Computed properties of HfTaPt2S8 (P2/m)

HfTaPt2S8 was modelled from HfZrPt2S8 (P2/m; itself made from ZrS2 by substitution) by replacing Zr by Ti, then replacing Ti by Ta.

We optimised the atoms and lattice with plane-wave rev-vdW-DF2 in VASP, keeping the symmetry.

Computing times, on virtual CPUs of a shared Intel Xeon server
Method | k-points | One run
rev-vdW-DF2 (VASP) | 4×9×4 | 2.2 min on 6 CPUs
r2SCAN+D3(BJ) (VASP) | 4×9×4 | 3.3 min on 4 CPUs
One run is the wall time to compute the 12-atom cell from scratch, at fixed geometry with those k-points, plus any analysis of its bands, orbitals and charges, which differs between methods.

A machine-learned potential finds that this structure, once disturbed, distorts and gains at least 16 meV per atom. The formation energy's elemental references include the S8 molecule. The density of states is a broadened average over interpolated bands, and can be 20% or more from the value at the Fermi level itself.

The crystal is monoclinic (P2/m). Its primitive cell in POSCAR format:
HfTaPt2S8
1.0
-0.3894 0 8.0696
0 -3.5604 0
8.3582 0 0.0843
S Ta Hf Pt
8 1 1 2
Direct
0.4524 0.5 0.2973
0.786 0 0.4591
0.7217 0 0.0384
0.0498 0.5 0.2126
0.9502 0.5 0.7874
0.2783 0 0.9616
0.214 0 0.5409
0.5476 0.5 0.7027
0 0.5 0.5
0.5 0.5 0
0.7472 0 0.748
0.2528 0 0.252

Formation energy (eV/atom): rev-vdW-DF2 gives −0.855
Volume per atom (Å³): rev-vdW-DF2 gives 20.02
Density of states within 0.4 eV of E_F (states/eV per atom): rev-vdW-DF2 gives 0.38

It has no band gap in rev-vdW-DF2, and the states at the Fermi level are mainly Ta d, Pt d and S p. The hybrid HSE06+D3(BJ) in the program VASP has no result, as it failed a test of convergence.